Crystal record: BaLi4Sb2 (R-3m)

BaLi4Sb2 was derived from BaIn4Sb2 (C2/m) by replacing In by Li.

GPAW relaxed the cell in PBEsol, with GPAW's PBE PAW data sets, plane waves to 550 eV, Gaussian smearing of 0.1 eV. That geometry also served for the hybrid HSE06 (VASP) and r2SCAN (GPAW). A copy was also relaxed with the machine-learned potential MACE-MPA-0.

Computing times, on virtual CPUs of a shared AMD EPYC server
Method | k-points | One run
PBEsol (GPAW) | 8×8×5 | 6.3 min on 2 CPUs
r2SCAN (GPAW) | 8×8×5 | 11 min on 4 CPUs
HSE06 (VASP) | 5×5×3 | not given
MACE-MPA-0 | n/a | under 1 s on 1 CPU
One run is the wall time to compute the 7-atom cell from scratch, at fixed geometry with those k-points, plus any analysis of its bands, orbitals and charges, which differs between methods.

An atom moved by 1.0 Å as the cell relaxed, so its bonds may not be those that it was built with. The cell's proportions changed by 92% as it relaxed. Spin-orbit coupling is left out of the properties listed below, though the crystal holds Sb.

The crystal is trigonal (R-3m). Its primitive cell in extended XYZ format, in Å:
7
Lattice="-2.9575 -2.3693 -2.8449 -2.9575 2.3693 -2.8449 9.9579 0 -2.4595" pbc="T T T"
Li 6.155 0 -2.453
Li -2.112 0 -5.697
Li 2.473 0 -2.571
Li 1.57 0 -5.578
Sb -0.378 0 -3.553
Sb 4.421 0 -4.596
Ba 0 0 0

Property | Method and value
Band gap (eV) | PBEsol gives 0.44, HSE06 gives 1.01, r2SCAN gives 0.82
Formation energy (eV/atom) | PBEsol gives −0.790, MACE-MPA-0 gives −0.767
Volume per atom (Å³) | PBEsol gives 24.10, MACE-MPA-0 gives 24.51
Bulk modulus (GPa) | MACE-MPA-0 gives 28
Harmonic-mean electron mass (m_e) | PBEsol gives 0.368, r2SCAN gives 0.393
Harmonic-mean hole mass (m_e) | PBEsol gives 0.31, r2SCAN gives 0.35

In PBEsol the gap is indirect; the valence edge is mainly Sb p; the conduction edge is mainly Ba d and Li p. r2SCAN in the program VASP has no result, as its relaxation didn't settle in 14 steps.

At 0 K, MACE-MPA-0 finds no imaginary vibration in a supercell of 28 atoms.